Relaxed structures: MgC2

Biaxial strain was applied to MgC2 in the (001) plane. Positive strain is tensile. The atoms and the rest of the lattice relaxed, so that the only stress is the imposed one.

MgC2 (P42/mnm), -0.5% biaxial strain in the (001) plane, relaxed in r2SCAN (our DFT code):
{"group": "P4_2/mnm", "cell": {"a": 3.917, "c": 4.951}, "sites": [["C", "4f", 0.1123, 0.8877, 0.5], ["Mg", "2a", 0, 0, 0]]}

MgC2 (P42/mnm), -0.5% biaxial strain in the (001) plane, relaxed in PBEsol (VASP):
{"group": "P4_2/mnm", "cell": {"a": 3.903, "c": 4.918}, "sites": [["C", "4f", 0.1135, 0.8865, 0.5], ["Mg", "2a", 0, 0, 0]]}

MgC2 (P42/mnm), -0.5% biaxial strain in the (001) plane, relaxed in LDA (Quantum ESPRESSO):
{"group": "P4_2/mnm", "cell": {"a": 3.863, "c": 4.855}, "sites": [["C", "4f", 0.114, 0.886, 0.5], ["Mg", "2a", 0, 0, 0]]}

MgC2 (P42/mnm), +0.5% biaxial strain in the (001) plane, relaxed in r2SCAN (our DFT code):
{"group": "P4_2/mnm", "cell": {"a": 3.956, "c": 4.918}, "sites": [["C", "4f", 0.1114, 0.8886, 0.5], ["Mg", "2a", 0, 0, 0]]}

MgC2 (P42/mnm), +0.5% biaxial strain in the (001) plane, relaxed in PBEsol (VASP):
{"group": "P4_2/mnm", "cell": {"a": 3.942, "c": 4.887}, "sites": [["C", "4f", 0.1126, 0.8874, 0.5], ["Mg", "2a", 0, 0, 0]]}

MgC2 (P42/mnm), +0.5% biaxial strain in the (001) plane, relaxed in LDA (Quantum ESPRESSO):
{"group": "P4_2/mnm", "cell": {"a": 3.902, "c": 4.826}, "sites": [["C", "4f", 0.113, 0.887, 0.5], ["Mg", "2a", 0, 0, 0]]}

MgC2 (P42/mnm), +1% biaxial strain in the (001) plane, relaxed in r2SCAN (our DFT code):
{"group": "P4_2/mnm", "cell": {"a": 3.976, "c": 4.901}, "sites": [["C", "4f", 0.1109, 0.8891, 0.5], ["Mg", "2a", 0, 0, 0]]}

MgC2 (P42/mnm), +1% biaxial strain in the (001) plane, relaxed in PBEsol (VASP):
{"group": "P4_2/mnm", "cell": {"a": 3.961, "c": 4.872}, "sites": [["C", "4f", 0.1122, 0.8878, 0.5], ["Mg", "2a", 0, 0, 0]]}

MgC2 (P42/mnm), +1% biaxial strain in the (001) plane, relaxed in LDA (Quantum ESPRESSO):
{"group": "P4_2/mnm", "cell": {"a": 3.921, "c": 4.811}, "sites": [["C", "4f", 0.1126, 0.8874, 0.5], ["Mg", "2a", 0, 0, 0]]}

MgC2 (P42/mnm), +1% biaxial strain in the (001) plane, other dimensions held, relaxed in r2SCAN (our DFT code):
{"group": "P4_2/mnm", "cell": {"a": 3.976, "c": 4.934}, "sites": [["C", "4f", 0.1109, 0.8891, 0.5], ["Mg", "2a", 0, 0, 0]]}

MgC2 (P42/mnm), +1% biaxial strain in the (001) plane, other dimensions held, relaxed in PBEsol (VASP):
{"group": "P4_2/mnm", "cell": {"a": 3.961, "c": 4.903}, "sites": [["C", "4f", 0.1122, 0.8878, 0.5], ["Mg", "2a", 0, 0, 0]]}

MgC2 (P42/mnm), +1% biaxial strain in the (001) plane, other dimensions held, relaxed in LDA (Quantum ESPRESSO):
{"group": "P4_2/mnm", "cell": {"a": 3.921, "c": 4.84}, "sites": [["C", "4f", 0.1126, 0.8874, 0.5], ["Mg", "2a", 0, 0, 0]]}
